Trigonal HfTa2O6 from first principles

This crystal was derived from HfZr2O6 (P-3m1; itself made from ZrO2 by substitution) by replacing Zr by Ta.

Method
Structure relaxed by PBEsol in the program VASP. Relaxed separately: the machine-learned potential MACE-MPA-0.

Computing times, on virtual CPUs of a shared server
Method | k-points | One run
PBEsol (VASP) | 10×10×4 | 2.8 min on 1 CPU
MACE-MPA-0 | n/a | under 1 s on 1 CPU
One run is the wall time to compute the 9-atom cell from scratch, at fixed geometry with those k-points, plus any analysis of its bands, orbitals and charges, which differs between methods.

The density of states is a broadened average over interpolated bands, and can be 20% or more from the value at the Fermi level itself.

Properties
Formation energy (eV/atom): PBEsol gives −2.845, MACE-MPA-0 gives −2.912
Volume per atom (Å³): PBEsol gives 10.19, MACE-MPA-0 gives 10.58
Bulk modulus (GPa): MACE-MPA-0 gives 293
Density of states at E_F (states/eV per atom): PBEsol gives 0.28

It has no band gap in PBEsol, and the states at the Fermi level are mainly Ta d.

Stability
At 0 K, MACE-MPA-0 finds it unstable, with imaginary vibration in a supercell of 36 atoms (down to 174i cm⁻¹).

Structure
The crystal is trigonal (P-3m1). Its primitive cell in extended XYZ format, in Å:
9
Lattice="3.5899 0 0 -1.795 3.109 0 0 0 8.2172" pbc="T T T"
O 1.795 1.036 0.717
O 0 0 2.138
O 0 2.073 3.249
O 1.795 1.036 4.968
O 0 0 6.079
O 0 2.073 7.501
Ta 1.795 1.036 2.849
Ta 0 2.073 5.368
Hf 0 0 0